Relaxed structures: GaB3N3P

Hydrostatic pressure was applied to GaB3N3P. The atoms and the lattice relaxed at each pressure.

GaB3N3P (Pmm2), unstable to distortion according to a learned potential, relaxed in rev-vdW-DF2 (VASP):
{"group": "Pmm2", "cell": {"a": 2.813, "b": 6.616, "c": 5.065}, "sites": [["B", "1b", 0, 0.5, 0.7812], ["B", "1c", 0.5, 0, 0.6724], ["B", "1d", 0.5, 0.5, 0.3676], ["Ga", "1a", 0, 0, 0.1724], ["N", "1a", 0, 0, 0.8068], ["N", "1c", 0.5, 0, 0.3929], ["N", "1d", 0.5, 0.5, 0.6545], ["P", "1b", 0, 0.5, 0.1523]]}

GaB3N3P (Pmm2), at 2 GPa, relaxed in rev-vdW-DF2 (VASP):
{"group": "Pmm2", "cell": {"a": 2.806, "b": 6.277, "c": 5.06}, "sites": [["B", "1b", 0, 0.5, 0.7819], ["B", "1c", 0.5, 0, 0.6712], ["B", "1d", 0.5, 0.5, 0.369], ["Ga", "1a", 0, 0, 0.1713], ["N", "1a", 0, 0, 0.8054], ["N", "1c", 0.5, 0, 0.3924], ["N", "1d", 0.5, 0.5, 0.6557], ["P", "1b", 0, 0.5, 0.1532]]}

GaB3N3P (Pmm2), at 4 GPa, relaxed in rev-vdW-DF2 (VASP):
{"group": "Pmm2", "cell": {"a": 2.8, "b": 6.054, "c": 5.056}, "sites": [["B", "1b", 0, 0.5, 0.7824], ["B", "1c", 0.5, 0, 0.6703], ["B", "1d", 0.5, 0.5, 0.3702], ["Ga", "1a", 0, 0, 0.1704], ["N", "1a", 0, 0, 0.8042], ["N", "1c", 0.5, 0, 0.392], ["N", "1d", 0.5, 0.5, 0.6566], ["P", "1b", 0, 0.5, 0.1539]]}

GaB3N3P (Pmm2), at 8 GPa, relaxed in rev-vdW-DF2 (VASP):
{"group": "Pmm2", "cell": {"a": 2.788, "b": 5.76, "c": 5.046}, "sites": [["B", "1b", 0, 0.5, 0.7834], ["B", "1c", 0.5, 0, 0.6687], ["B", "1d", 0.5, 0.5, 0.3723], ["Ga", "1a", 0, 0, 0.1687], ["N", "1a", 0, 0, 0.8022], ["N", "1c", 0.5, 0, 0.3913], ["N", "1d", 0.5, 0.5, 0.6584], ["P", "1b", 0, 0.5, 0.155]]}
